Relaxed structures: LaRuFeSi2

Films of LaRuFeSi2 with (100) faces were cut to different thicknesses. Each has the bulk's composition, and bare surfaces. The in-plane lattice was held at the bulk's, and all atoms relaxed.

LaRuFeSi2 (I-4m2), relaxed in PBEsol (Quantum ESPRESSO):
{"group": "I-4m2", "cell": {"a": 4.104, "c": 9.852}, "sites": [["Fe", "2d", 0, 0.5, 0.75], ["La", "2a", 0, 0, 0], ["Ru", "2c", 0, 0.5, 0.25], ["Si", "4e", 0, 0, 0.3608]]}

The (100) surface of LaRuFeSi2 (I-4m2), 4.1 Å film, spin-polarized, relaxed in PBEsol (Quantum ESPRESSO):
10
Lattice="9.8524 0 0 0 4.1042 0 0 0 15.0533" pbc="T T F"
Si 8.763 2.052 6.125
Ru 7.544 0 6.461
Si 1.35 2.052 6.555
La 4.674 2.052 6.714
Fe 2.301 0 7.198
Fe 7.227 2.052 7.855
La 9.6 0 8.34
Si 6.276 0 8.498
Ru 2.617 2.052 8.592
Si 3.837 0 8.928

The (100) surface of LaRuFeSi2 (I-4m2), 6.2 Å film, spin-polarized, relaxed in PBEsol (Quantum ESPRESSO):
15
Lattice="9.8524 0 0 0 4.1042 0 0 0 17.1067" pbc="T T F"
Ru 7.372 0 6.543
La 5.108 2.052 6.5
Si 8.494 2.052 6.526
Si 1.241 2.052 6.561
Fe 2.315 0 6.903
Si 3.878 0 8.553
Si 6.281 0 8.553
La 9.718 0 8.553
Ru 2.562 2.052 8.553
Fe 7.321 2.052 8.553
Fe 2.315 0 10.204
Si 1.241 2.052 10.546
Ru 7.372 0 10.564
La 5.108 2.052 10.607
Si 8.494 2.052 10.581

The (100) surface of LaRuFeSi2 (I-4m2), 6.2 Å film, spin-polarized, relaxed in r2SCAN (VASP) (doubtful):
15
Lattice="9.9746 0 0 0 4.1398 0 0 0 17.1067" pbc="T T F"
La 5.222 2.07 6.44
Si 8.61 2.07 6.391
Si 1.23 2.07 6.545
Ru 7.508 0 6.61
Fe 2.333 0 6.833
Si 3.887 0 8.553
Si 6.273 0 8.553
La 9.851 0 8.553
Ru 2.553 2.07 8.553
Fe 7.429 2.07 8.553
Fe 2.333 0 10.273
Ru 7.508 0 10.496
Si 1.23 2.07 10.562
La 5.222 2.07 10.667
Si 8.61 2.07 10.716

The (100) surface of LaRuFeSi2 (I-4m2), 8.2 Å film, spin-polarized, relaxed in PBEsol (Quantum ESPRESSO):
20
Lattice="9.8524 0 0 0 4.1042 0 0 0 19.16" pbc="T T F"
Si 1.289 2.052 6.445
La 5.087 2.052 6.534
Ru 7.288 0 6.629
Si 8.43 2.052 6.565
Fe 2.389 0 6.796
La 9.812 0 8.443
Ru 2.551 2.052 8.468
Fe 7.338 2.052 8.616
Si 3.747 0 8.683
Si 6.258 0 8.694
Fe 2.412 0 10.544
Si 1.332 2.052 10.466
Si 8.673 2.052 10.477
Ru 7.477 0 10.692
La 4.886 2.052 10.717
Fe 7.315 2.052 12.364
Ru 2.362 2.052 12.531
La 0.16 0 12.626
Si 3.504 0 12.595
Si 6.215 0 12.715

The (100) surface of LaRuFeSi2 (I-4m2), 8.2 Å film, spin-polarized, relaxed in r2SCAN (VASP) (doubtful):
20
Lattice="9.9746 0 0 0 4.1398 0 0 0 19.16" pbc="T T F"
Si 1.171 2.07 6.442
La 5.259 2.07 6.54
Si 8.542 2.07 6.57
Fe 2.327 0 6.7
Ru 7.425 0 6.653
Ru 2.586 2.07 8.376
La 9.903 0 8.487
Si 3.803 0 8.622
Si 6.388 0 8.73
Fe 7.456 2.07 8.665
Si 1.401 2.07 10.43
Fe 2.469 0 10.495
Si 8.791 2.07 10.538
La 4.916 2.07 10.673
Ru 7.573 0 10.784
Ru 2.438 2.07 12.507
Fe 7.315 2.07 12.46
La 0.271 0 12.62
Si 3.554 0 12.59
Si 6.158 0 12.718
